Computed properties of KBa2PtO6 (P4/mmm)

KBa2PtO6 was built from LiBa2PtO6 (Fm-3m) by rearranging the Li and Pt atoms into a pattern of space group P4/mmm, then replacing Li by K.

Method
r2SCAN: meta-GGA DFT (VASP), gave the structure
PBEsol: plane-wave DFT (VASP), relaxed for itself
SevenNet-0: machine-learned potential, relaxed for itself

Computing times, on virtual CPUs of a shared Intel Xeon server
Method | k-points | One run
r2SCAN (VASP) | 8×8×4 | 2.9 min on 4 CPUs
PBEsol (VASP) | 8×8×4 | 5.7 min on 1 CPU
v2-sregTM (VASP) | 8×8×4 | 3.6 min on 2 CPUs
SevenNet-0 | n/a | under 1 s on 1 CPU
One run is the wall time to compute the 10-atom cell from scratch, at fixed geometry with those k-points, plus any analysis of its bands, orbitals and charges, which differs between methods.

A machine-learned potential finds that this structure, once disturbed, distorts and gains at least 304 meV per atom. The density of states is a broadened average over interpolated bands, and can be 20% or more from the value at the Fermi level itself.

Structure
The crystal is tetragonal, P4/mmm (No. 123), with a = 4.245 Å, c = 8.601 Å. Its sites are K 1a (0, 0, 0); Pt 1b (0, 0, 1/2); O 2g (0, 0, 0.283), 2e (0, 1/2, 1/2), 2f (0, 1/2, 0); Ba 2h (1/2, 1/2, 0.243).

Properties
Property | Method and value
Formation energy (eV/atom) | r2SCAN gives −1.230, PBEsol gives −1.172, SevenNet-0 gives −1.175
Volume per atom (Å³) | r2SCAN gives 15.50, PBEsol gives 15.06, SevenNet-0 gives 15.99
Bulk modulus (GPa) | SevenNet-0 gives 74
Density of states at E_F (states/eV per atom) | r2SCAN gives 1.12, PBEsol gives 1.09

It has no band gap in r2SCAN, and the states at the Fermi level are mainly O p and Pt d. The hybrid HSE06 in the program VASP has no result, as it failed a test of convergence.

Stability
At 0 K, SevenNet-0 finds it unstable, with imaginary vibration at the zone centre (down to 93i cm⁻¹).